Computed properties of K2Y2SO3 (Pm)

This crystal was built from KYS2 (R-3m) by replacing 75% of the S by O in an ordered pattern.

How was it computed?
PBEsol: plane-wave DFT (VASP), gave the structure
MACE-MPA-0: machine-learned potential, relaxed for itself

Computing times, on virtual CPUs of a shared server
Method | k-points | One run
PBEsol (VASP) | 7×4×4 | 2.1 min on 1 CPU
MACE-MPA-0 | n/a | under 1 s on 1 CPU
One run is the wall time to compute the 8-atom cell from scratch, at fixed geometry with those k-points, plus any analysis of its bands, orbitals and charges, which differs between methods.

The formation energy's elemental references include the S8 molecule.

Where are the atoms?
The crystal is monoclinic (Pm). Its primitive cell in fractional coordinates:
a, b, c = 3.568, 6.148, 7.063 Å; α, β, γ = 108.76°, 90°, 90°
O 0 0.2803 0.8143
O 0.5 0.7731 0.8245
O 0.5 0.231 0.1367
S 0 0.7599 0.2336
K 0.5 0.9999 0.554
K 0 0.449 0.4772
Y 0 0.0155 0.9874
Y 0.5 0.4913 0.9724

What is known of its stability?
At 0 K, PBEsol finds no imaginary vibration at the zone centre. Its PBEsol energy of mixing from KYS2 and KYO2 in the R-3m structure is +75 meV/atom.

What does the calculation predict?
Band gap (eV): PBEsol gives 2.68
Formation energy (eV/atom): PBEsol gives −2.560, MACE-MPA-0 gives −2.563
Volume per atom (Å³): PBEsol gives 18.34, MACE-MPA-0 gives 19.28
Mean static permittivity: PBEsol gives 18.7
Bulk modulus (GPa): PBEsol gives 64, MACE-MPA-0 gives 56
Harmonic-mean hole mass (m_e): PBEsol gives 0.70
Mean electronic permittivity: PBEsol gives 4.04
Shear modulus (GPa): PBEsol gives 36, MACE-MPA-0 gives 30
Debye temperature from elasticity (K): PBEsol gives 385, MACE-MPA-0 gives 359

In PBEsol the gap is direct in this ordered cell; the valence edge is mainly S p.